Zr6Ga2Al (P-62m)

The starting structure is a calculated one from the Alexandria database (agm002198203).

How was it computed?
Structure relaxed by r2SCAN in our DFT code. Relaxed separately: PBEsol (our DFT code).

Computing times, on virtual CPUs of a shared AMD EPYC server
Method | k-points | One run
r2SCAN (our DFT code) | 5×5×8 | 49 s on 1 CPU
PBEsol (our DFT code) | 5×5×8 | 29 s on 1 CPU
SCAN (VASP) | 5×5×8 | not given
r2SCAN-L (VASP) | 5×5×8 | not given
HSE06 (our DFT code) | 5×5×8 | 51 s on 6 CPUs
One run is the wall time to compute the 9-atom cell from scratch, at fixed geometry with those k-points, plus any analysis of its bands, orbitals and charges, which differs between methods.

The resistivity is only the part that phonons cause in a perfect, ordered crystal, by the Boltzmann equation with harmonic phonons and no thermal expansion. In tests, half of 74 compounds measured 1.1 to 2 times r2SCAN's value, or 1.2 to 2.1 times PBEsol's, in part from their defects. A quarter measured more, carbides often several times as much, and a few about a third less than was computed. With a mean free path under about 3 nm a real metal's resistivity begins to saturate. That is left out, and may be why PBEsol puts titanium's and vanadium's about 25% high. Vanadium's is 60% high in r2SCAN, which makes its coupling too strong. The mean over directions is the inverse of the mean conductivity, and is near a polycrystal's value.

Where are the atoms?
The crystal is hexagonal (P-62m). Its primitive cell in extended XYZ format, in Å:
9
Lattice="7.5688 0 0 -3.7844 6.5548 0 0 0 3.7963" pbc="T T T"
Al 0 0 1.898
Ga 3.784 2.185 0
Ga 0 4.37 0
Zr -2.769 4.796 0
Zr 5.538 0 0
Zr 1.016 1.759 0
Zr -1.514 2.622 1.898
Zr 3.028 0 1.898
Zr 2.271 3.933 1.898

What does the calculation predict?
Formation energy (eV/atom): r2SCAN gives −0.435, PBEsol gives −0.395
Volume per atom (Å³): r2SCAN gives 20.93, PBEsol gives 20.26
Resistivity from phonons at 300 K (mean over directions), in μΩ cm: r2SCAN gives 114, PBEsol gives 103
Bulk modulus (GPa): PBEsol gives 110

It has no band gap in r2SCAN, and the states at the Fermi level are mainly Zr d. It has none in HSE06 either.

What is known of its stability?
At 0 K, r2SCAN finds no imaginary vibration in a supercell of 144 atoms.